Relaxed structures: LaIr3Ni2

In LaIr3Ni2, every Ni atom was replaced by Ge, Rh or Pt. Each began in the structure of LaIr3Ni2, and the atoms and the lattice relaxed within its symmetry.

LaIr3Ni2 (P6/mmm), relaxed in optB88-vdW (VASP):
{"group": "P6/mmm", "cell": {"a": 5.314, "c": 4.07}, "sites": [["Ir", "3g", 0, 0.5, 0.5], ["La", "1a", 0, 0, 0], ["Ni", "2c", "1/3", "2/3", 0]]}

LaIr3Ni2 (P6/mmm), relaxed in MS-PBEl (VASP):
{"group": "P6/mmm", "cell": {"a": 5.245, "c": 4.023}, "sites": [["Ir", "3g", 0, 0.5, 0.5], ["La", "1a", 0, 0, 0], ["Ni", "2c", "1/3", "2/3", 0]]}

LaIr3Ge2 (P6/mmm), relaxed in r2SCAN (our DFT code):
{"group": "P6/mmm", "cell": {"a": 5.666, "c": 3.815}, "sites": [["Ge", "2c", "1/3", "2/3", 0], ["Ir", "3g", 0, 0.5, 0.5], ["La", "1a", 0, 0, 0]]}

LaIr3Ge2 (P6/mmm), relaxed in PBEsol (our DFT code):
{"group": "P6/mmm", "cell": {"a": 5.61, "c": 3.828}, "sites": [["Ge", "2c", "1/3", "2/3", 0], ["Ir", "3g", 0, 0.5, 0.5], ["La", "1a", 0, 0, 0]]}

LaIr3Ge2 (P6/mmm), relaxed in optB88-vdW (VASP):
{"group": "P6/mmm", "cell": {"a": 5.696, "c": 3.863}, "sites": [["Ge", "2c", "1/3", "2/3", 0], ["Ir", "3g", 0, 0.5, 0.5], ["La", "1a", 0, 0, 0]]}

LaIr3Ge2 (P6/mmm), relaxed in MS-PBEl (VASP):
{"group": "P6/mmm", "cell": {"a": 5.626, "c": 3.817}, "sites": [["Ge", "2c", "1/3", "2/3", 0], ["Ir", "3g", 0, 0.5, 0.5], ["La", "1a", 0, 0, 0]]}

LaIr3Ge2 (P6/mmm), relaxed in r2SCAN+rVV10 (VASP):
{"group": "P6/mmm", "cell": {"a": 5.657, "c": 3.812}, "sites": [["Ge", "2c", "1/3", "2/3", 0], ["Ir", "3g", 0, 0.5, 0.5], ["La", "1a", 0, 0, 0]]}

LaIr3Rh2 (P6/mmm), unstable to distortion according to a learned potential, relaxed in PBEsol (our DFT code):
{"group": "P6/mmm", "cell": {"a": 5.27, "c": 4.292}, "sites": [["Ir", "3g", 0, 0.5, 0.5], ["La", "1a", 0, 0, 0], ["Rh", "2c", "1/3", "2/3", 0]]}

LaIr3Rh2 (P6/mmm), unstable to distortion according to a learned potential, relaxed in optB88-vdW (VASP):
{"group": "P6/mmm", "cell": {"a": 5.347, "c": 4.345}, "sites": [["Ir", "3g", 0, 0.5, 0.5], ["La", "1a", 0, 0, 0], ["Rh", "2c", "1/3", "2/3", 0]]}

LaIr3Rh2 (P6/mmm), unstable to distortion according to a learned potential, relaxed in MS-PBEl (VASP):
{"group": "P6/mmm", "cell": {"a": 5.284, "c": 4.295}, "sites": [["Ir", "3g", 0, 0.5, 0.5], ["La", "1a", 0, 0, 0], ["Rh", "2c", "1/3", "2/3", 0]]}

LaIr3Rh2 (P6/mmm), unstable to distortion according to a learned potential, relaxed in r2SCAN+rVV10 (VASP):
{"group": "P6/mmm", "cell": {"a": 5.299, "c": 4.311}, "sites": [["Ir", "3g", 0, 0.5, 0.5], ["La", "1a", 0, 0, 0], ["Rh", "2c", "1/3", "2/3", 0]]}

LaIr3Pt2 (P6/mmm), relaxed in optB88-vdW (VASP):
{"group": "P6/mmm", "cell": {"a": 5.402, "c": 4.392}, "sites": [["Ir", "3g", 0, 0.5, 0.5], ["La", "1a", 0, 0, 0], ["Pt", "2c", "1/3", "2/3", 0]]}

LaIr3Pt2 (P6/mmm), relaxed in MS-PBEl (VASP):
{"group": "P6/mmm", "cell": {"a": 5.338, "c": 4.307}, "sites": [["Ir", "3g", 0, 0.5, 0.5], ["La", "1a", 0, 0, 0], ["Pt", "2c", "1/3", "2/3", 0]]}

LaIr3Pt2 (P6/mmm), relaxed in r2SCAN+rVV10 (VASP):
{"group": "P6/mmm", "cell": {"a": 5.355, "c": 4.349}, "sites": [["Ir", "3g", 0, 0.5, 0.5], ["La", "1a", 0, 0, 0], ["Pt", "2c", "1/3", "2/3", 0]]}

LaIr3Pt2 (P6/mmm), held on the lattice of LaIr3Ni2, relaxed in r2SCAN (our DFT code):
{"group": "P6/mmm", "cell": {"a": 5.275, "c": 4.035}, "sites": [["Ir", "3g", 0, 0.5, 0.5], ["La", "1a", 0, 0, 0], ["Pt", "2c", "1/3", "2/3", 0]]}

LaIr3Pt2 (P6/mmm), held on the lattice of LaIr3Ni2, relaxed in PBEsol (our DFT code):
{"group": "P6/mmm", "cell": {"a": 5.237, "c": 4.022}, "sites": [["Ir", "3g", 0, 0.5, 0.5], ["La", "1a", 0, 0, 0], ["Pt", "2c", "1/3", "2/3", 0]]}

LaIr3Pt2 (P6/mmm), held on the lattice of LaIr3Ni2, relaxed in optB88-vdW (VASP):
{"group": "P6/mmm", "cell": {"a": 5.314, "c": 4.07}, "sites": [["Ir", "3g", 0, 0.5, 0.5], ["La", "1a", 0, 0, 0], ["Pt", "2c", "1/3", "2/3", 0]]}

LaIr3Pt2 (P6/mmm), held on the lattice of LaIr3Ni2, relaxed in MS-PBEl (VASP):
{"group": "P6/mmm", "cell": {"a": 5.245, "c": 4.023}, "sites": [["Ir", "3g", 0, 0.5, 0.5], ["La", "1a", 0, 0, 0], ["Pt", "2c", "1/3", "2/3", 0]]}

LaIr3Pt2 (P6/mmm), held on the lattice of LaIr3Ni2, relaxed in r2SCAN+rVV10 (VASP):
{"group": "P6/mmm", "cell": {"a": 5.268, "c": 4.029}, "sites": [["Ir", "3g", 0, 0.5, 0.5], ["La", "1a", 0, 0, 0], ["Pt", "2c", "1/3", "2/3", 0]]}
